Relaxed structures: MgZrTe2

In MgZrTe2, every Zr atom was replaced by Ti or Hf. Each began in the structure of MgZrTe2, and the atoms and the lattice relaxed within its symmetry.

MgZrTe2 (P63/mmc), relaxed in r2SCAN+rVV10 (VASP):
{"group": "P6_3/mmc", "cell": {"a": 4.047, "c": 14.144}, "sites": [["Mg", "2a", 0, 0, 0], ["Te", "4f", "1/3", "2/3", 0.1222], ["Zr", "2b", 0, 0, 0.25]]}

MgZrTe2 (P63/mmc), relaxed in mBEEF (VASP):
{"group": "P6_3/mmc", "cell": {"a": 4.061, "c": 13.97}, "sites": [["Mg", "2a", 0, 0, 0], ["Te", "4f", "1/3", "2/3", 0.123], ["Zr", "2b", 0, 0, 0.25]]}

MgZrTe2 (P63/mmc), relaxed in optB88-vdW (SIESTA):
{"group": "P6_3/mmc", "cell": {"a": 4.104, "c": 14.241}, "sites": [["Mg", "2a", 0, 0, 0], ["Te", "4f", "1/3", "2/3", 0.1225], ["Zr", "2b", 0, 0, 0.25]]}

MgTiTe2 (P63/mmc), relaxed in PBEsol (VASP):
{"group": "P6_3/mmc", "cell": {"a": 3.919, "c": 13.946}, "sites": [["Mg", "2a", 0, 0, 0], ["Te", "4f", "1/3", "2/3", 0.1295], ["Ti", "2b", 0, 0, 0.25]]}

MgTiTe2 (P63/mmc), relaxed in mBEEF (VASP):
{"group": "P6_3/mmc", "cell": {"a": 3.967, "c": 13.82}, "sites": [["Mg", "2a", 0, 0, 0], ["Te", "4f", "1/3", "2/3", 0.1283], ["Ti", "2b", 0, 0, 0.25]]}

MgTiTe2 (P63/mmc), relaxed in r2SCANh (VASP):
{"group": "P6_3/mmc", "cell": {"a": 3.959, "c": 13.948}, "sites": [["Mg", "2a", 0, 0, 0], ["Te", "4f", "1/3", "2/3", 0.1279], ["Ti", "2b", 0, 0, 0.25]]}

MgTiTe2 (P63/mmc), relaxed in optB88-vdW (SIESTA):
{"group": "P6_3/mmc", "cell": {"a": 4.009, "c": 14.119}, "sites": [["Mg", "2a", 0, 0, 0], ["Te", "4f", "1/3", "2/3", 0.1276], ["Ti", "2b", 0, 0, 0.25]]}

MgHfTe2 (P63/mmc), relaxed in PBEsol (VASP):
{"group": "P6_3/mmc", "cell": {"a": 3.988, "c": 14.121}, "sites": [["Hf", "2b", 0, 0, 0.25], ["Mg", "2a", 0, 0, 0], ["Te", "4f", "1/3", "2/3", 0.1253]]}

MgHfTe2 (P63/mmc), relaxed in r2SCAN+rVV10 (VASP):
{"group": "P6_3/mmc", "cell": {"a": 4.008, "c": 14.151}, "sites": [["Hf", "2b", 0, 0, 0.25], ["Mg", "2a", 0, 0, 0], ["Te", "4f", "1/3", "2/3", 0.1241]]}

MgHfTe2 (P63/mmc), relaxed in mBEEF (VASP):
{"group": "P6_3/mmc", "cell": {"a": 4.015, "c": 13.967}, "sites": [["Hf", "2b", 0, 0, 0.25], ["Mg", "2a", 0, 0, 0], ["Te", "4f", "1/3", "2/3", 0.1255]]}

MgHfTe2 (P63/mmc), relaxed in optB88-vdW (SIESTA):
{"group": "P6_3/mmc", "cell": {"a": 4.064, "c": 14.303}, "sites": [["Hf", "2b", 0, 0, 0.25], ["Mg", "2a", 0, 0, 0], ["Te", "4f", "1/3", "2/3", 0.1245]]}

MgTiTe2 (P63/mmc), held on the lattice of MgZrTe2, relaxed in r2SCAN (VASP):
{"group": "P6_3/mmc", "cell": {"a": 4.064, "c": 14.161}, "sites": [["Mg", "2a", 0, 0, 0], ["Te", "4f", "1/3", "2/3", 0.1283], ["Ti", "2b", 0, 0, 0.25]]}

MgTiTe2 (P63/mmc), held on the lattice of MgZrTe2, relaxed in PBEsol (VASP):
{"group": "P6_3/mmc", "cell": {"a": 4.025, "c": 14.049}, "sites": [["Mg", "2a", 0, 0, 0], ["Te", "4f", "1/3", "2/3", 0.1301], ["Ti", "2b", 0, 0, 0.25]]}

MgTiTe2 (P63/mmc), held on the lattice of MgZrTe2, relaxed in mBEEF (VASP):
{"group": "P6_3/mmc", "cell": {"a": 4.06, "c": 13.972}, "sites": [["Mg", "2a", 0, 0, 0], ["Te", "4f", "1/3", "2/3", 0.1286], ["Ti", "2b", 0, 0, 0.25]]}

MgTiTe2 (P63/mmc), held on the lattice of MgZrTe2, relaxed in optB88-vdW (SIESTA):
{"group": "P6_3/mmc", "cell": {"a": 4.104, "c": 14.243}, "sites": [["Mg", "2a", 0, 0, 0], ["Te", "4f", "1/3", "2/3", 0.128], ["Ti", "2b", 0, 0, 0.25]]}
